Relaxed structures: PdNi5

In PdNi5, every Ni atom was replaced by Fe, Co or Pt. Each began in the structure of PdNi5, and the atoms and the lattice relaxed within its symmetry.

PdFe5 (P-6m2), held on the lattice of PdNi5, spin-polarized, relaxed in PBE (VASP):
{"group": "P-6m2", "cell": {"a": 2.574, "c": 12.36}, "sites": [["Fe", "1c", "1/3", "2/3", 0], ["Fe", "2h", "1/3", "2/3", 0.3259], ["Fe", "2i", "2/3", "1/3", 0.1623], ["Pd", "1f", "2/3", "1/3", 0.5]]}
